Relaxed structures: Y6C2NO3

Hydrostatic pressure was applied to Y6C2NO3. The atoms and the lattice relaxed at each pressure.

Y6C2NO3 (C2/m), relaxed in r2SCAN+SOC (our DFT code):
{"group": "C2/m", "cell": {"a": 6.037, "b": 10.46, "c": 6.013, "beta": 109.54}, "sites": [["C", "4h", 0, 0.1667, 0.5], ["N", "2d", 0, 0.5, 0.5], ["O", "2a", 0, 0, 0], ["O", "4g", 0, 0.3334, 0], ["Y", "4i", 0.2474, 0, 0.7409], ["Y", "8j", 0.2471, 0.3335, 0.7418]]}

Y6C2NO3 (C2/m), relaxed in r2SCAN-L (VASP):
{"group": "C2/m", "cell": {"a": 6.028, "b": 10.444, "c": 6.004, "beta": 109.54}, "sites": [["C", "4h", 0, 0.1668, 0.5], ["N", "2d", 0, 0.5, 0.5], ["O", "2a", 0, 0, 0], ["O", "4g", 0, 0.3335, 0], ["Y", "4i", 0.2472, 0, 0.7407], ["Y", "8j", 0.2471, 0.3334, 0.7416]]}

Y6C2NO3 (C2/m), relaxed in LDA (CP2K):
{"group": "C2/m", "cell": {"a": 5.929, "b": 10.271, "c": 5.896, "beta": 109.59}, "sites": [["C", "4h", 0, 0.1667, 0.5], ["N", "2d", 0, 0.5, 0.5], ["O", "2a", 0, 0, 0], ["O", "4g", 0, 0.3331, 0], ["Y", "4i", 0.2486, 0, 0.7432], ["Y", "8j", 0.2476, 0.3337, 0.7441]]}

Y6C2NO3 (C2/m), at 2 GPa, relaxed in r2SCAN (our DFT code):
{"group": "C2/m", "cell": {"a": 6.012, "b": 10.416, "c": 5.985, "beta": 109.55}, "sites": [["C", "4h", 0, 0.1667, 0.5], ["N", "2d", 0, 0.5, 0.5], ["O", "2a", 0, 0, 0], ["O", "4g", 0, 0.3333, 0], ["Y", "4i", 0.2476, 0, 0.7414], ["Y", "8j", 0.2472, 0.3335, 0.7423]]}

Y6C2NO3 (C2/m), at 2 GPa, relaxed in PBEsol (our DFT code):
{"group": "C2/m", "cell": {"a": 5.962, "b": 10.329, "c": 5.931, "beta": 109.57}, "sites": [["C", "4h", 0, 0.1667, 0.5], ["N", "2d", 0, 0.5, 0.5], ["O", "2a", 0, 0, 0], ["O", "4g", 0, 0.3332, 0], ["Y", "4i", 0.2485, 0, 0.7426], ["Y", "8j", 0.2474, 0.3338, 0.7436]]}

Y6C2NO3 (C2/m), at 2 GPa, relaxed in r2SCAN+SOC (our DFT code):
{"group": "C2/m", "cell": {"a": 6.012, "b": 10.416, "c": 5.985, "beta": 109.55}, "sites": [["C", "4h", 0, 0.1667, 0.5], ["N", "2d", 0, 0.5, 0.5], ["O", "2a", 0, 0, 0], ["O", "4g", 0, 0.3333, 0], ["Y", "4i", 0.2476, 0, 0.7414], ["Y", "8j", 0.2472, 0.3335, 0.7423]]}

Y6C2NO3 (C2/m), at 2 GPa, relaxed in r2SCAN-L (VASP):
{"group": "C2/m", "cell": {"a": 6.002, "b": 10.4, "c": 5.976, "beta": 109.55}, "sites": [["C", "4h", 0, 0.1667, 0.5], ["N", "2d", 0, 0.5, 0.5], ["O", "2a", 0, 0, 0], ["O", "4g", 0, 0.3334, 0], ["Y", "4i", 0.2475, 0, 0.7412], ["Y", "8j", 0.2472, 0.3335, 0.7421]]}

Y6C2NO3 (C2/m), at 2 GPa, relaxed in HSE06 (our DFT code):
{"group": "C2/m", "cell": {"a": 5.995, "b": 10.388, "c": 5.971, "beta": 109.53}, "sites": [["C", "4h", 0, 0.1667, 0.5], ["N", "2d", 0, 0.5, 0.5], ["O", "2a", 0, 0, 0], ["O", "4g", 0, 0.3335, 0], ["Y", "4i", 0.2473, 0, 0.7408], ["Y", "8j", 0.2471, 0.3335, 0.7418]]}

Y6C2NO3 (C2/m), at 4 GPa, relaxed in r2SCAN (our DFT code):
{"group": "C2/m", "cell": {"a": 5.988, "b": 10.375, "c": 5.958, "beta": 109.56}, "sites": [["C", "4h", 0, 0.1667, 0.5], ["N", "2d", 0, 0.5, 0.5], ["O", "2a", 0, 0, 0], ["O", "4g", 0, 0.3332, 0], ["Y", "4i", 0.2479, 0, 0.7418], ["Y", "8j", 0.2473, 0.3336, 0.7428]]}

Y6C2NO3 (C2/m), at 4 GPa, relaxed in PBEsol (our DFT code):
{"group": "C2/m", "cell": {"a": 5.939, "b": 10.289, "c": 5.904, "beta": 109.58}, "sites": [["C", "4h", 0, 0.1667, 0.5], ["N", "2d", 0, 0.5, 0.5], ["O", "2a", 0, 0, 0], ["O", "4g", 0, 0.3331, 0], ["Y", "4i", 0.2487, 0, 0.743], ["Y", "8j", 0.2475, 0.3338, 0.744]]}

Y6C2NO3 (C2/m), at 4 GPa, relaxed in r2SCAN+SOC (our DFT code):
{"group": "C2/m", "cell": {"a": 5.988, "b": 10.374, "c": 5.958, "beta": 109.57}, "sites": [["C", "4h", 0, 0.1667, 0.5], ["N", "2d", 0, 0.5, 0.5], ["O", "2a", 0, 0, 0], ["O", "4g", 0, 0.3332, 0], ["Y", "4i", 0.2479, 0, 0.7418], ["Y", "8j", 0.2473, 0.3336, 0.7428]]}

Y6C2NO3 (C2/m), at 4 GPa, relaxed in r2SCAN-L (VASP):
{"group": "C2/m", "cell": {"a": 5.979, "b": 10.358, "c": 5.949, "beta": 109.56}, "sites": [["C", "4h", 0, 0.1667, 0.5], ["N", "2d", 0, 0.5, 0.5], ["O", "2a", 0, 0, 0], ["O", "4g", 0, 0.3334, 0], ["Y", "4i", 0.2477, 0, 0.7417], ["Y", "8j", 0.2473, 0.3335, 0.7426]]}

Y6C2NO3 (C2/m), at 4 GPa, relaxed in HSE06 (our DFT code):
{"group": "C2/m", "cell": {"a": 5.972, "b": 10.347, "c": 5.945, "beta": 109.54}, "sites": [["C", "4h", 0, 0.1667, 0.5], ["N", "2d", 0, 0.5, 0.5], ["O", "2a", 0, 0, 0], ["O", "4g", 0, 0.3334, 0], ["Y", "4i", 0.2476, 0, 0.7412], ["Y", "8j", 0.2472, 0.3336, 0.7422]]}

Y6C2NO3 (C2/m), at 6 GPa, relaxed in r2SCAN (our DFT code):
{"group": "C2/m", "cell": {"a": 5.966, "b": 10.336, "c": 5.933, "beta": 109.57}, "sites": [["C", "4h", 0, 0.1667, 0.5], ["N", "2d", 0, 0.5, 0.5], ["O", "2a", 0, 0, 0], ["O", "4g", 0, 0.3332, 0], ["Y", "4i", 0.2481, 0, 0.7422], ["Y", "8j", 0.2474, 0.3336, 0.7432]]}

Y6C2NO3 (C2/m), at 6 GPa, relaxed in PBEsol (our DFT code):
{"group": "C2/m", "cell": {"a": 5.917, "b": 10.251, "c": 5.88, "beta": 109.59}, "sites": [["C", "4h", 0, 0.1667, 0.5], ["N", "2d", 0, 0.5, 0.5], ["O", "2a", 0, 0, 0], ["O", "4g", 0, 0.333, 0], ["Y", "4i", 0.249, 0, 0.7434], ["Y", "8j", 0.2476, 0.3339, 0.7445]]}

Y6C2NO3 (C2/m), at 6 GPa, relaxed in r2SCAN+SOC (our DFT code):
{"group": "C2/m", "cell": {"a": 5.966, "b": 10.335, "c": 5.933, "beta": 109.58}, "sites": [["C", "4h", 0, 0.1667, 0.5], ["N", "2d", 0, 0.5, 0.5], ["O", "2a", 0, 0, 0], ["O", "4g", 0, 0.3332, 0], ["Y", "4i", 0.2481, 0, 0.7423], ["Y", "8j", 0.2474, 0.3336, 0.7432]]}

Y6C2NO3 (C2/m), at 6 GPa, relaxed in r2SCAN-L (VASP):
{"group": "C2/m", "cell": {"a": 5.956, "b": 10.319, "c": 5.924, "beta": 109.57}, "sites": [["C", "4h", 0, 0.1667, 0.5], ["N", "2d", 0, 0.5, 0.5], ["O", "2a", 0, 0, 0], ["O", "4g", 0, 0.3333, 0], ["Y", "4i", 0.2479, 0, 0.7421], ["Y", "8j", 0.2474, 0.3336, 0.743]]}

Y6C2NO3 (C2/m), at 6 GPa, relaxed in HSE06 (our DFT code):
{"group": "C2/m", "cell": {"a": 5.95, "b": 10.309, "c": 5.92, "beta": 109.55}, "sites": [["C", "4h", 0, 0.1667, 0.5], ["N", "2d", 0, 0.5, 0.5], ["O", "2a", 0, 0, 0], ["O", "4g", 0, 0.3333, 0], ["Y", "4i", 0.2478, 0, 0.7416], ["Y", "8j", 0.2473, 0.3336, 0.7427]]}

Y6C2NO3 (C2/m), at 6 GPa, relaxed in LDA (CP2K):
{"group": "C2/m", "cell": {"a": 5.865, "b": 10.159, "c": 5.824, "beta": 109.62}, "sites": [["C", "4h", 0, 0.1667, 0.5], ["N", "2d", 0, 0.5, 0.5], ["O", "2a", 0, 0, 0], ["O", "4g", 0, 0.3329, 0], ["Y", "4i", 0.2493, 0, 0.7444], ["Y", "8j", 0.2479, 0.3339, 0.7453]]}
